Relaxed structures: Mo3IrO8

One point defect at a time was put into Mo3IrO8: Mo vacancy; O interstitial. The perfect cell has 24 atoms. Its lattice was held, and the atoms relaxed.

Mo3IrO8 (R-3), spin-polarized, relaxed in PBE:
{"group": "R-3", "cell": {"a": 7.055, "c": 8.638}, "sites": [["Ir", "3b", 0, 0, 0.5], ["Mo", "9d", 0, 0.5, 0.5], ["O", "6c", 0, 0, 0.1527], ["O", "18f", 0.0395, 0.2711, 0.6153]]}

A neutral Mo vacancy in Mo3IrO8 (R-3), 24-atom cell, spin-polarized, relaxed in PBE:
23
Lattice="0 4.0731 5.759 3.5274 -2.0365 5.759 3.5274 2.0365 -5.759" pbc="T T T"
O 3.582 2.014 -4.529
Ir 3.527 2.037 -1.44
O 2.393 0.632 -0.485
O 2.777 3.603 -0.371
O 5.078 1.677 -0.271
Mo 1.764 1.018 1.44
Mo 5.291 1.018 1.44
Mo 3.527 4.073 1.44
O 3.473 2.059 1.649
O 2.743 -0.388 2.091
O 5.907 2.712 2.399
O 1.781 3.924 2.507
O 5.504 0.359 3.15
O 4.278 4.543 3.251
O 1.134 1.405 3.364
O 3.535 2.359 4.206
Mo 1.764 3.055 4.319
Mo 5.291 3.055 4.319
O 1.747 2.185 6.131
O 4.675 3.398 6.239
O 4.312 0.388 6.547
Ir 3.527 2.037 7.199
O 3.52 1.714 10.191

A neutral O interstitial in Mo3IrO8 (R-3), 24-atom cell, spin-polarized, relaxed in PBE:
25
Lattice="0 4.0731 5.759 3.5274 -2.0365 5.759 3.5274 2.0365 -5.759" pbc="T T T"
O 3.308 2.277 -4.29
Ir 3.556 1.942 -1.504
O 5.223 1.142 -0.645
O 3.216 3.793 -0.596
O 2.593 0.488 -0.495
Mo 1.767 0.747 1.379
Mo 3.174 4.231 1.408
O 3.369 2.101 1.472
Mo 5.104 1.072 1.58
O 3.055 -0.454 2.417
O 5.907 2.664 2.461
O 1.747 3.795 2.713
O 4.159 4.467 3.123
O 1.248 1.289 3.265
O 5.265 0.324 3.441
O 3.695 2.213 4.09
Mo 5.341 3.305 4.291
Mo 3.534 0.078 4.395
Mo 1.722 2.821 4.536
O 2.379 1.238 5.642
O 4.43 0.225 6.214
O 4.954 3.08 6.353
O 1.412 3 6.498
Ir 3.697 1.781 7.224
O 3.673 2.105 10.252
